Relaxed structures: V3Ir

In V3Ir, one Ir atom in 8 was replaced by Ni, Rh or Au. All runs used one cell of 32 atoms, in which the atoms and the lattice relaxed.

V3Ir (Pm-3n), relaxed in HISS:
{"group": "Pm-3n", "cell": {"a": 4.715}, "sites": [["Ir", "2a", 0, 0, 0], ["V", "6d", 0, 0.25, 0.5]]}

Ni substituting for Ir in V3Ir (Pm-3n), 1 in 8, relaxed in r2SCAN:
{"group": "Im-3", "cell": {"a": 9.487}, "sites": [["Ir", "6b", 0, 0, 0.5], ["Ir", "8c", 0.25, 0.25, 0.25], ["Ni", "2a", 0, 0, 0], ["V", "24g", 0, 0.2484, 0.1242], ["V", "24g", 0, 0.25, 0.375]]}

Ni substituting for Ir in V3Ir (Pm-3n), 1 in 8, relaxed in PBEsol:
{"group": "Im-3", "cell": {"a": 9.433}, "sites": [["Ir", "6b", 0, 0, 0.5], ["Ir", "8c", 0.25, 0.25, 0.25], ["Ni", "2a", 0, 0, 0], ["V", "24g", 0, 0.2482, 0.1241], ["V", "24g", 0, 0.2501, 0.3751]]}

Ni substituting for Ir in V3Ir (Pm-3n), 1 in 8, relaxed in r2SCAN+rVV10:
{"group": "Im-3", "cell": {"a": 9.463}, "sites": [["Ir", "6b", 0, 0, 0.5], ["Ir", "8c", 0.25, 0.25, 0.25], ["Ni", "2a", 0, 0, 0], ["V", "24g", 0, 0.2483, 0.1242], ["V", "24g", 0, 0.25, 0.375]]}

Ni substituting for Ir in V3Ir (Pm-3n), 1 in 8, relaxed in HSE06:
{"group": "Im-3", "cell": {"a": 9.439}, "sites": [["Ir", "6b", 0, 0, 0.5], ["Ir", "8c", 0.25, 0.25, 0.25], ["Ni", "2a", 0, 0, 0], ["V", "24g", 0, 0.2489, 0.124], ["V", "24g", 0, 0.25, 0.3749]]}

Rh substituting for Ir in V3Ir (Pm-3n), 1 in 8, relaxed in r2SCAN:
{"group": "Im-3", "cell": {"a": 9.51}, "sites": [["Ir", "6b", 0, 0, 0.5], ["Ir", "8c", 0.25, 0.25, 0.25], ["Rh", "2a", 0, 0, 0], ["V", "24g", 0, 0.25, 0.3749], ["V", "24g", 0, 0.2505, 0.1249]]}

Rh substituting for Ir in V3Ir (Pm-3n), 1 in 8, relaxed in PBEsol:
{"group": "Im-3", "cell": {"a": 9.456}, "sites": [["Ir", "6b", 0, 0, 0.5], ["Ir", "8c", 0.25, 0.25, 0.25], ["Rh", "2a", 0, 0, 0], ["V", "24g", 0, 0.25, 0.3749], ["V", "24g", 0, 0.2505, 0.1248]]}

Rh substituting for Ir in V3Ir (Pm-3n), 1 in 8, relaxed in r2SCAN+rVV10:
{"group": "Im-3", "cell": {"a": 9.486}, "sites": [["Ir", "6b", 0, 0, 0.5], ["Ir", "8c", 0.25, 0.25, 0.25], ["Rh", "2a", 0, 0, 0], ["V", "24g", 0, 0.25, 0.3749], ["V", "24g", 0, 0.2505, 0.1249]]}

Rh substituting for Ir in V3Ir (Pm-3n), 1 in 8, relaxed in HSE06:
{"group": "Im-3", "cell": {"a": 9.46}, "sites": [["Ir", "6b", 0, 0, 0.5], ["Ir", "8c", 0.25, 0.25, 0.25], ["Rh", "2a", 0, 0, 0], ["V", "24g", 0, 0.25, 0.3748], ["V", "24g", 0, 0.2504, 0.1247]]}

Au substituting for Ir in V3Ir (Pm-3n), 1 in 8, relaxed in r2SCAN:
{"group": "Im-3", "cell": {"a": 9.533}, "sites": [["Au", "2a", 0, 0, 0], ["Ir", "6b", 0, 0, 0.5], ["Ir", "8c", 0.25, 0.25, 0.25], ["V", "24g", 0, 0.2503, 0.375], ["V", "24g", 0, 0.2544, 0.126]]}

Au substituting for Ir in V3Ir (Pm-3n), 1 in 8, relaxed in PBEsol:
{"group": "Im-3", "cell": {"a": 9.478}, "sites": [["Au", "2a", 0, 0, 0], ["Ir", "6b", 0, 0, 0.5], ["Ir", "8c", 0.25, 0.25, 0.25], ["V", "24g", 0, 0.2504, 0.375], ["V", "24g", 0, 0.2543, 0.1261]]}

Au substituting for Ir in V3Ir (Pm-3n), 1 in 8, relaxed in r2SCAN+rVV10:
{"group": "Im-3", "cell": {"a": 9.509}, "sites": [["Au", "2a", 0, 0, 0], ["Ir", "6b", 0, 0, 0.5], ["Ir", "8c", 0.25, 0.25, 0.25], ["V", "24g", 0, 0.2503, 0.375], ["V", "24g", 0, 0.2542, 0.126]]}

Au substituting for Ir in V3Ir (Pm-3n), 1 in 8, relaxed in HISS:
{"group": "Im-3", "cell": {"a": 9.454}, "sites": [["Au", "2a", 0, 0, 0], ["Ir", "6b", 0, 0, 0.5], ["Ir", "8c", 0.25, 0.25, 0.25], ["V", "24g", 0, 0.2501, 0.3746], ["V", "24g", 0, 0.2543, 0.1259]]}

Au substituting for Ir in V3Ir (Pm-3n), 1 in 8, relaxed in HSE06:
{"group": "Im-3", "cell": {"a": 9.485}, "sites": [["Au", "2a", 0, 0, 0], ["Ir", "6b", 0, 0, 0.5], ["Ir", "8c", 0.25, 0.25, 0.25], ["V", "24g", 0, 0.2503, 0.3748], ["V", "24g", 0, 0.2544, 0.1258]]}
